Relaxed structures: PbSiSb2

In PbSiSb2, every Sb atom was replaced by P, As or Bi. Each began in the structure of PbSiSb2, and the atoms and the lattice relaxed within its symmetry.

PbSiSb2 (R3m), unstable to distortion according to a learned potential, relaxed in rev-vdW-DF2 (VASP):
{"group": "R3m", "cell": {"a": 4.16, "c": 28.117}, "sites": [["Pb", "3a", 0, 0, 0.502], ["Sb", "3a", 0, 0, 0.3637], ["Sb", "3a", 0, 0, 0.8962], ["Si", "3a", 0, 0, 0.9882]]}

PbSiAs2 (R3m), unstable to distortion according to a learned potential, relaxed in rev-vdW-DF2 (VASP):
{"group": "R3m", "cell": {"a": 3.916, "c": 26.494}, "sites": [["As", "3a", 0, 0, 0.3589], ["As", "3a", 0, 0, 0.8983], ["Pb", "3a", 0, 0, 0.5063], ["Si", "3a", 0, 0, 0.9864]]}

PbSiBi2 (R3m), unstable to distortion according to a learned potential, relaxed in rev-vdW-DF2 (VASP):
{"group": "R3m", "cell": {"a": 3.936, "c": 30.112}, "sites": [["Bi", "3a", 0, 0, 0.3718], ["Bi", "3a", 0, 0, 0.9], ["Pb", "3a", 0, 0, 0.4863], ["Si", "3a", 0, 0, 0.9919]]}

PbSiBi2 (R3m), held on the lattice of PbSiSb2, relaxed in rev-vdW-DF2 (VASP):
{"group": "R3m", "cell": {"a": 4.16, "c": 28.118}, "sites": [["Bi", "3a", 0, 0, 0.1047], ["Bi", "3a", 0, 0, 0.6295], ["Pb", "3a", 0, 0, 0.5077], ["Si", "3a", 0, 0, 0.0082]]}
